Relaxed structures: W4S5Se3

The S and Se atoms of W4S5Se3 were arranged in different patterns on the sites that they share. All patterns used one cell of 12 atoms with 8 of these sites, and the atoms and the lattice relaxed.

W4S5Se3 (Pm), Pm order with 35% unlike pairs, relaxed in PBE+D3(BJ) (VASP):
{"group": "Pm", "cell": {"a": 5.539, "b": 3.199, "c": 12.404, "beta": 90.02}, "sites": [["S", "1a", 0.3324, 0, 0.1234], ["S", "1a", 0.3335, 0, 0.375], ["S", "1b", 0.167, 0.5, 0.878], ["S", "1b", 0.833, 0.5, 0.3749], ["S", "1b", 0.8337, 0.5, 0.1236], ["Se", "1a", 0.6663, 0, 0.6154], ["Se", "1a", 0.6668, 0, 0.8915], ["Se", "1b", 0.1672, 0.5, 0.6132], ["W", "1a", 0.3308, 0, 0.7533], ["W", "1a", 0.6664, 0, 0.2491], ["W", "1b", 0.1667, 0.5, 0.2494], ["W", "1b", 0.8362, 0.5, 0.7532]]}

W4S5Se3 (Pm), Pm order with 55% unlike pairs, relaxed in PBE+D3(BJ) (VASP):
{"group": "Pm", "cell": {"a": 5.534, "b": 3.201, "c": 12.437, "beta": 90.49}, "sites": [["S", "1a", 0.331, 0, 0.8772], ["S", "1a", 0.6705, 0, 0.1247], ["S", "1b", 0.175, 0.5, 0.3722], ["S", "1b", 0.8256, 0.5, 0.6284], ["S", "1b", 0.8285, 0.5, 0.8798], ["Se", "1a", 0.3239, 0, 0.6146], ["Se", "1a", 0.6773, 0, 0.3883], ["Se", "1b", 0.1713, 0.5, 0.1091], ["W", "1a", 0.3403, 0, 0.2488], ["W", "1a", 0.6634, 0, 0.7534], ["W", "1b", 0.1582, 0.5, 0.7538], ["W", "1b", 0.8398, 0.5, 0.2484]]}

W4S5Se3 (Pm), Pm order with 45% unlike pairs, relaxed in PBE+D3(BJ) (VASP):
{"group": "Pm", "cell": {"a": 5.538, "b": 3.201, "c": 12.444, "beta": 90.47}, "sites": [["S", "1a", 0.3357, 0, 0.1224], ["S", "1a", 0.6625, 0, 0.6259], ["S", "1a", 0.6663, 0, 0.8781], ["S", "1b", 0.8339, 0.5, 0.1197], ["S", "1b", 0.839, 0.5, 0.3713], ["Se", "1a", 0.3404, 0, 0.3844], ["Se", "1b", 0.1597, 0.5, 0.615], ["Se", "1b", 0.1659, 0.5, 0.8891], ["W", "1a", 0.3359, 0, 0.7518], ["W", "1a", 0.6735, 0, 0.2459], ["W", "1b", 0.1675, 0.5, 0.2458], ["W", "1b", 0.8247, 0.5, 0.7521]]}

W4S5Se3 (Pm), Pm order with 25% unlike pairs, relaxed in PBE+D3(BJ) (VASP):
{"group": "Pm", "cell": {"a": 5.54, "b": 3.2, "c": 12.405, "beta": 90.02}, "sites": [["S", "1a", 0.3342, 0, 0.8804], ["S", "1a", 0.6668, 0, 0.1162], ["S", "1b", 0.1674, 0.5, 0.1163], ["S", "1b", 0.8332, 0.5, 0.8827], ["S", "1b", 0.8336, 0.5, 0.6306], ["Se", "1a", 0.3336, 0, 0.6174], ["Se", "1a", 0.6681, 0, 0.3803], ["Se", "1b", 0.1665, 0.5, 0.38], ["W", "1a", 0.3341, 0, 0.2411], ["W", "1a", 0.6698, 0, 0.7563], ["W", "1b", 0.1642, 0.5, 0.7564], ["W", "1b", 0.8336, 0.5, 0.2407]]}
